Ba3SrTaNbO9 (P3m1)

Ba3SrTaNbO9 was modelled from Ba3SrNb2O9 (P-3m1) by replacing 50% of the Nb by Ta in an ordered pattern.

VASP relaxed the cell in PBEsol, with PBE PAW potentials (O, Sr_sv, Nb_sv, Ba_sv, Ta_pv), a 520 eV cutoff, Gaussian smearing of 0.02 eV. That geometry also served for the hybrid HSE06@PBE (GPAW). A copy was also relaxed with the machine-learned potential MACE-MPA-0+D3(BJ).

Computing times, on virtual CPUs of a shared server
Method | k-points | One run
PBEsol (VASP) | 5×5×3 | not given
HSE06@PBE (GPAW) | 3×3×2 | 3.3 min on 6 CPUs
MACE-MPA-0+D3(BJ) | n/a | under 1 s on 1 CPU
One run is the wall time to compute the 15-atom cell from scratch, at fixed geometry with those k-points, plus any analysis of its bands, orbitals and charges, which differs between methods.

The crystal is trigonal (P3m1). Its primitive cell in fractional coordinates:
a, b, c = 5.936, 5.936, 7.611 Å; α, β, γ = 90°, 90°, 120°
O 0.3532 0.1766 0.7009
O 0.8234 0.6468 0.7009
O 0.8234 0.1766 0.7009
O 0.6467 0.8233 0.2971
O 0.1767 0.3533 0.2971
O 0.1767 0.8233 0.2971
O 0.5007 0.0014 0.9998
O 0.5007 0.4993 0.9998
O 0.9986 0.4993 0.9998
Sr 0 0 0.501
Ta 0.6667 0.3333 0.8359
Nb 0.3333 0.6667 0.1675
Ba 0 0 0.9985
Ba 0.6667 0.3333 0.3032
Ba 0.3333 0.6667 0.7006

Band gap (eV): PBEsol gives 3.12, HSE06@PBE gives 5.04
Formation energy (eV/atom): PBEsol gives −3.036, MACE-MPA-0+D3(BJ) gives −3.133
Volume per atom (Å³): PBEsol gives 15.48, MACE-MPA-0+D3(BJ) gives 15.84
Harmonic-mean electron mass (m_e): PBEsol gives 0.848

In PBEsol the gap is indirect; the valence edge is mainly O p; the conduction edge is mainly Nb d and Ta d. mBJ in the program VASP has no result, as it failed a test of convergence.

At 0 K, MACE-MPA-0+D3(BJ) finds it unstable, with imaginary vibration at the zone centre (down to 97i cm⁻¹).